Relaxed structures: In6Al2P5As3

One point defect at a time was put into In6Al2P5As3: P vacancy (site 3 of 5); As vacancy (next to 1 Al and 3 In); In vacancy (site 2 of 6). The perfect cell has 32 atoms. Its lattice was held, and the atoms relaxed.

A neutral P vacancy (site 3 of 5) in In6Al2P5As3 (P1), 32-atom cell, relaxed in r2SCAN:
31
Lattice="-6.8773 2.0714 0.005 0.0001 8.286 -0.0001 -4.3662 -2.0714 -14.1799" pbc="T T T"
In -10.97 0.15 -14.133
In -11.061 3.978 -14.079
P -10.631 6.214 -12.895
In -8.785 2.051 -12.739
In -8.146 6.174 -12.38
P -7.698 0.108 -11.192
P -7.667 3.975 -11.191
In -5.145 4.093 -10.766
In -5.337 0.074 -10.343
P -4.48 6.189 -9.371
P -4.393 2.132 -9.279
In -8.732 4.122 -8.892
In -8.825 8.297 -8.89
As -8.139 2.056 -7.395
As -8.145 6.222 -7.429
In -5.529 2.073 -6.961
In -5.534 6.229 -7.006
As -4.806 4.164 -5.551
As -4.808 8.279 -5.522
Al -2.343 -0.001 -5.199
Al -2.344 4.146 -5.218
P -1.689 2.078 -4.108
P -1.695 6.21 -4.087
Al -6.225 4.164 -3.51
Al -6.241 8.271 -3.476
P -5.662 2.084 -2.384
P -5.652 6.206 -2.319
In -3.117 2.091 -1.943
In -3.056 6.22 -1.881
As -2.488 4.113 -0.419
As -2.38 8.345 -0.447

A neutral P vacancy (site 3 of 5) in In6Al2P5As3 (P1), 32-atom cell, relaxed in PBEsol:
31
Lattice="-6.852 2.0644 0.0061 0.0021 8.2644 -0.0011 -4.3481 -2.0654 -14.1141" pbc="T T T"
In -10.928 0.13 -14.092
In -11.145 3.958 -13.945
P -10.594 6.195 -12.821
In -8.763 1.955 -12.554
In -8.113 6.135 -12.307
P -7.592 0.07 -11.134
P -7.629 3.94 -11.131
In -5.103 4.122 -10.673
In -5.097 0.153 -10.603
P -4.425 6.253 -9.39
P -4.378 2.143 -9.227
In -8.753 8.267 -8.864
In -8.71 4.127 -8.847
As -8.118 2.053 -7.364
As -8.089 6.209 -7.395
In -5.479 6.244 -7.033
In -5.521 2.06 -6.929
As -4.795 4.172 -5.545
As -4.802 8.252 -5.477
Al -2.342 -0.005 -5.165
Al -2.341 4.134 -5.196
P -1.686 2.073 -4.083
P -1.711 6.186 -4.048
Al -6.201 4.158 -3.49
Al -6.239 8.223 -3.43
P -5.638 2.069 -2.384
P -5.67 6.168 -2.226
In -3.109 2.076 -1.939
In -3.075 6.207 -1.859
As -2.574 4.099 -0.389
As -2.371 8.321 -0.437

A neutral As vacancy (next to 1 Al and 3 In) in In6Al2P5As3 (P1), 32-atom cell, relaxed in r2SCAN:
31
Lattice="-6.8773 2.0714 0.005 0.0001 8.286 -0.0001 -4.3662 -2.0714 -14.1799" pbc="T T T"
P -10.585 2.081 -12.894
P -10.623 6.214 -12.863
In -8.086 2.115 -12.356
In -8.141 6.194 -12.289
P -7.447 0.022 -11.037
P -7.452 4.141 -10.931
In -4.929 0.017 -10.637
In -4.885 4.166 -10.558
P -4.312 2.045 -9.228
P -4.18 6.287 -9.227
In -8.478 8.48 -8.677
In -8.63 3.912 -8.59
As -8.088 6.209 -7.392
In -6.108 2.011 -7.341
In -5.475 6.168 -7.002
As -4.969 3.964 -5.689
As -4.982 8.385 -5.676
Al -2.5 4.102 -5.325
Al -2.664 0.057 -4.945
P -1.837 6.227 -4.198
P -1.782 2.089 -4.119
Al -6.289 4.123 -3.608
Al -6.339 8.297 -3.603
P -5.772 6.22 -2.46
P -5.769 2.061 -2.419
In -3.232 6.247 -1.975
In -3.231 2.066 -1.926
As -2.543 4.17 -0.543
As -2.561 8.283 -0.477
In -6.831 2.074 -0.069
In -6.823 6.219 -0.092

A neutral As vacancy (next to 1 Al and 3 In) in In6Al2P5As3 (P1), 32-atom cell, relaxed in PBEsol:
31
Lattice="-6.852 2.0644 0.0061 0.0021 8.2644 -0.0011 -4.3481 -2.0654 -14.1141" pbc="T T T"
P -10.544 2.076 -12.829
P -10.594 6.191 -12.788
In -8.05 2.11 -12.31
In -8.123 6.16 -12.205
P -7.428 0.023 -10.987
P -7.449 4.108 -10.837
In -4.921 0.012 -10.59
In -4.885 4.149 -10.497
P -4.347 2.031 -9.161
P -4.174 6.267 -9.188
In -8.47 8.468 -8.647
In -8.663 3.88 -8.518
As -8.057 6.19 -7.374
In -6.107 1.982 -7.245
In -5.455 6.147 -6.965
As -4.945 3.943 -5.662
As -4.93 8.358 -5.662
Al -2.47 4.106 -5.29
Al -2.54 0.085 -5.087
P -1.81 6.23 -4.201
P -1.763 2.099 -4.094
Al -6.256 4.123 -3.58
Al -6.297 8.276 -3.588
P -5.741 2.056 -2.401
P -5.732 6.212 -2.441
In -3.197 6.252 -1.991
In -3.211 2.05 -1.925
As -2.53 4.167 -0.556
As -2.551 8.261 -0.452
In -6.802 2.064 -0.061
In -6.795 6.2 -0.091

A neutral In vacancy (site 2 of 6) in In6Al2P5As3 (P1), 32-atom cell, spin-polarized, relaxed in r2SCAN:
31
Lattice="-6.8773 2.0714 0.005 0.0001 8.286 -0.0001 -4.3662 -2.0714 -14.1799" pbc="T T T"
P -10.668 6.226 -12.876
P -10.681 2.047 -12.847
In -8.172 6.223 -12.371
In -8.18 2.055 -12.346
P -7.531 -0.011 -11.002
P -7.525 4.144 -11.041
In -5.006 4.224 -10.586
In -4.989 -0.129 -10.536
P -4.361 2.067 -9.334
P -4.51 6.164 -9.022
In -8.74 4.241 -8.784
In -8.84 8.179 -8.783
As -8.143 2.059 -7.421
As -7.809 6.235 -7.343
In -5.537 2.081 -7.076
As -4.833 4.176 -5.614
As -4.851 8.307 -5.552
Al -2.381 -0.009 -5.251
Al -2.335 4.169 -5.33
P -1.79 2.09 -4.142
P -1.782 6.213 -4.117
Al -6.318 4.18 -3.597
Al -6.33 8.267 -3.56
P -5.744 2.087 -2.461
P -5.765 6.213 -2.391
In -3.205 2.084 -1.985
In -3.216 6.209 -1.973
As -2.59 4.143 -0.501
As -2.58 8.292 -0.529
In -6.862 2.074 -0.102
In -6.876 6.203 -0.048

A neutral In vacancy (site 2 of 6) in In6Al2P5As3 (P1), 32-atom cell, spin-polarized, relaxed in PBEsol (doubtful):
31
Lattice="-6.852 2.0644 0.0061 0.0021 8.2644 -0.0011 -4.3481 -2.0654 -14.1141" pbc="T T T"
P -10.639 2.029 -12.755
P -10.616 6.218 -12.802
In -8.141 2.042 -12.265
In -8.124 6.202 -12.301
P -7.48 4.13 -10.969
P -7.497 -0.021 -10.914
In -4.97 4.191 -10.505
In -4.965 -0.119 -10.432
P -4.34 2.059 -9.22
P -4.494 6.128 -8.908
In -8.691 4.22 -8.708
In -8.788 8.145 -8.682
As -8.074 2.049 -7.341
As -7.686 6.198 -7.263
In -5.463 2.075 -6.905
As -4.898 4.445 -5.787
As -4.909 8.032 -5.688
Al -2.406 4.182 -5.329
Al -2.472 -0.009 -5.222
P -1.805 2.101 -4.157
P -1.772 6.203 -4.108
Al -6.276 4.182 -3.672
Al -6.267 8.247 -3.611
P -5.724 2.093 -2.486
P -5.744 6.194 -2.394
In -3.2 2.085 -2.003
In -3.207 6.189 -1.979
As -2.571 4.127 -0.491
As -2.563 8.275 -0.533
In -6.817 2.073 -0.126
In -6.834 6.18 -0.04
